Relaxed structures: TiPd

In TiPd, every Pd atom was replaced by Ni or Ag. Each began in the structure of TiPd, and the atoms and the lattice relaxed within its symmetry.

TiPd (Pmma), relaxed in TM (VASP):
{"group": "Pmma", "cell": {"a": 4.557, "b": 2.773, "c": 4.847}, "sites": [["Pd", "2f", 0.25, 0.5, 0.3141], ["Ti", "2e", 0.25, 0, 0.7992]]}

TiPd (Pmma), relaxed in r2SCAN+rVV10 (our DFT code):
{"group": "Pmma", "cell": {"a": 4.549, "b": 2.769, "c": 4.854}, "sites": [["Pd", "2f", 0.25, 0.5, 0.3127], ["Ti", "2e", 0.25, 0, 0.797]]}

TiPd (Pmma), relaxed in HISS (our DFT code):
{"group": "Pmma", "cell": {"a": 4.621, "b": 2.735, "c": 4.846}, "sites": [["Pd", "2f", 0.25, 0.5, 0.3089], ["Ti", "2e", 0.25, 0, 0.7926]]}

TiNi (Pmma), relaxed in r2SCAN+rVV10 (our DFT code):
{"group": "Pmma", "cell": {"a": 4.101, "b": 2.821, "c": 4.574}, "sites": [["Ni", "2f", 0.25, 0.5, 0.3203], ["Ti", "2e", 0.25, 0, 0.7763]]}

TiNi (Pmma), relaxed in HSE06 (our DFT code):
{"group": "Pmma", "cell": {"a": 4.056, "b": 2.867, "c": 4.601}, "sites": [["Ni", "2f", 0.25, 0.5, 0.3239], ["Ti", "2e", 0.25, 0, 0.7704]]}

TiNi (Pmma), relaxed in HISS (our DFT code):
{"group": "Pmma", "cell": {"a": 4.043, "b": 2.85, "c": 4.589}, "sites": [["Ni", "2f", 0.25, 0.5, 0.3241], ["Ti", "2e", 0.25, 0, 0.77]]}

TiAg (Pmma), spin-polarized, relaxed in TM (VASP):
{"group": "Pmma", "cell": {"a": 4.638, "b": 2.886, "c": 5.018}, "sites": [["Ag", "2f", 0.25, 0.5, 0.3342], ["Ti", "2e", 0.25, 0, 0.8291]]}

TiAg (Pmma), spin-polarized, relaxed in r2SCAN+rVV10 (our DFT code):
{"group": "Pmma", "cell": {"a": 4.64, "b": 2.888, "c": 5.049}, "sites": [["Ag", "2f", 0.25, 0.5, 0.3369], ["Ti", "2e", 0.25, 0, 0.8343]]}

TiAg (Pmma), spin-polarized, relaxed in HSE06 (our DFT code):
{"group": "Pmma", "cell": {"a": 4.665, "b": 2.923, "c": 5.096}, "sites": [["Ag", "2f", 0.25, 0.5, 0.3365], ["Ti", "2e", 0.25, 0, 0.8355]]}

TiAg (Pmma), spin-polarized, relaxed in HISS (our DFT code) (doubtful):
{"group": "Pmma", "cell": {"a": 4.666, "b": 2.943, "c": 5.125}, "sites": [["Ag", "2f", 0.25, 0.5, 0.3364], ["Ti", "2e", 0.25, 0, 0.8351]]}

TiNi (Pmma), held on the lattice of TiPd, relaxed in r2SCAN (our DFT code):
{"group": "Pmma", "cell": {"a": 4.559, "b": 2.779, "c": 4.874}, "sites": [["Ni", "2f", 0.25, 0.5, 0.3277], ["Ti", "2e", 0.25, 0, 0.7726]]}

TiNi (Pmma), held on the lattice of TiPd, relaxed in PBEsol (our DFT code):
{"group": "Pmma", "cell": {"a": 4.528, "b": 2.755, "c": 4.839}, "sites": [["Ni", "2f", 0.25, 0.5, 0.3233], ["Ti", "2e", 0.25, 0, 0.775]]}

TiNi (Pmma), held on the lattice of TiPd, relaxed in TM (VASP):
{"group": "Pmma", "cell": {"a": 4.557, "b": 2.773, "c": 4.848}, "sites": [["Ni", "2f", 0.25, 0.5, 0.3204], ["Ti", "2e", 0.25, 0, 0.7764]]}

TiNi (Pmma), held on the lattice of TiPd, relaxed in r2SCAN+rVV10 (our DFT code):
{"group": "Pmma", "cell": {"a": 4.549, "b": 2.769, "c": 4.853}, "sites": [["Ni", "2f", 0.25, 0.5, 0.3262], ["Ti", "2e", 0.25, 0, 0.7742]]}

TiNi (Pmma), held on the lattice of TiPd, relaxed in HSE06 (our DFT code):
{"group": "Pmma", "cell": {"a": 4.564, "b": 2.762, "c": 4.874}, "sites": [["Ni", "2f", 0.25, 0.5, 0.3366], ["Ti", "2e", 0.25, 0, 0.767]]}

TiNi (Pmma), held on the lattice of TiPd, relaxed in HISS (our DFT code):
{"group": "Pmma", "cell": {"a": 4.621, "b": 2.735, "c": 4.844}, "sites": [["Ni", "2f", 0.25, 0.5, 0.3392], ["Ti", "2e", 0.25, 0, 0.7656]]}
